Relaxed structures: SnSi3

A uniaxial stress strained SnSi3 along [0001]. Positive strain is tensile. The atoms and the rest of the lattice relaxed, so that the only stress is the imposed one.

SnSi3 (R3m), -3% uniaxial strain along [0001], relaxed in PBEsol:
{"group": "R3m", "cell": {"a": 4.06, "c": 19.264}, "sites": [["Si", "3a", 0, 0, 0.2428], ["Si", "3a", 0, 0, 0.756], ["Si", "3a", 0, 0, 0.8758], ["Sn", "3a", 0, 0, 0.3753]]}

SnSi3 (R3m), -1.5% uniaxial strain along [0001], relaxed in PBEsol:
{"group": "R3m", "cell": {"a": 4.046, "c": 19.562}, "sites": [["Si", "3a", 0, 0, 0.1247], ["Si", "3a", 0, 0, 0.2435], ["Si", "3a", 0, 0, 0.7567], ["Sn", "3a", 0, 0, 0.6251]]}

SnSi3 (R3m), +1.5% uniaxial strain along [0001], relaxed in PBEsol:
{"group": "R3m", "cell": {"a": 4.022, "c": 20.157}, "sites": [["Si", "3a", 0, 0, 0.1256], ["Si", "3a", 0, 0, 0.2426], ["Si", "3a", 0, 0, 0.7559], ["Sn", "3a", 0, 0, 0.626]]}

SnSi3 (R3m), +3% uniaxial strain along [0001], relaxed in PBEsol:
{"group": "R3m", "cell": {"a": 4.009, "c": 20.455}, "sites": [["Si", "3a", 0, 0, 0.2444], ["Si", "3a", 0, 0, 0.7579], ["Si", "3a", 0, 0, 0.8741], ["Sn", "3a", 0, 0, 0.3737]]}

SnSi3 (R3m), +3% uniaxial strain along [0001], other dimensions held, relaxed in PBEsol:
{"group": "R3m", "cell": {"a": 4.034, "c": 20.455}, "sites": [["Si", "3a", 0, 0, 0.1259], ["Si", "3a", 0, 0, 0.2424], ["Si", "3a", 0, 0, 0.7557], ["Sn", "3a", 0, 0, 0.626]]}
